Tetragonal Mg4In4Sn from first principles

The starting structure is a calculated one from the Alexandria database (agm006048942).

Method
The geometry is from r2SCAN (our DFT code, 500 eV cutoff) under symmetry constraints. Values from PBEsol (our DFT code) and the machine-learned potential MACE-MPA-0 follow a separate relaxation.

Computing times, on virtual CPUs of a shared AMD EPYC server
Method | k-points | One run
r2SCAN (our DFT code) | 7×7×7 | 54 s on 1 CPU
r2SCAN (VASP) | 7×7×7 | not given
PBEsol (our DFT code) | 7×7×7 | 32 s on 1 CPU
v2-sregTM (VASP) | 7×7×7 | not given
r2SCAN+SOC (our DFT code) | 7×7×7 | 50 s on 2 CPUs
HSE06 (our DFT code) | 7×7×7 | 30 s on 12 CPUs
HSEsol (our DFT code) | 7×7×7 | 34 s on 12 CPUs
MACE-MPA-0 | n/a | under 1 s on 1 CPU
One run is the wall time to compute the 9-atom cell from scratch, at fixed geometry with those k-points, plus any analysis of its bands, orbitals and charges, which differs between methods.

The density of states is a broadened average over interpolated bands, and can be 20% or more from the value at the Fermi level itself.

Structure
Tetragonal, I4/mmm (No. 139), with a = 9.812 Å, c = 4.398 Å
Mg 8h (0.334, 0.334, 0)
In 8i (0, 0.328, 0)
Sn 2a (0, 0, 0)

Properties
Property | Method and value
Formation energy (eV/atom) | r2SCAN gives −0.072, PBEsol gives −0.091, MACE-MPA-0 gives −0.066
Volume per atom (Å³) | r2SCAN gives 23.52, PBEsol gives 23.22, MACE-MPA-0 gives 24.39
Bulk modulus (GPa) | MACE-MPA-0 gives 39
Density of states at E_F (states/eV per atom) | r2SCAN gives 0.41, PBEsol gives 0.44
Highest phonon at Γ (cm⁻¹) | PBEsol gives 216, MACE-MPA-0 gives 194

It has no band gap in r2SCAN. It has none in HSE06 or HSEsol either.

Stability
At 0 K, PBEsol finds almost no stiffness against one strain.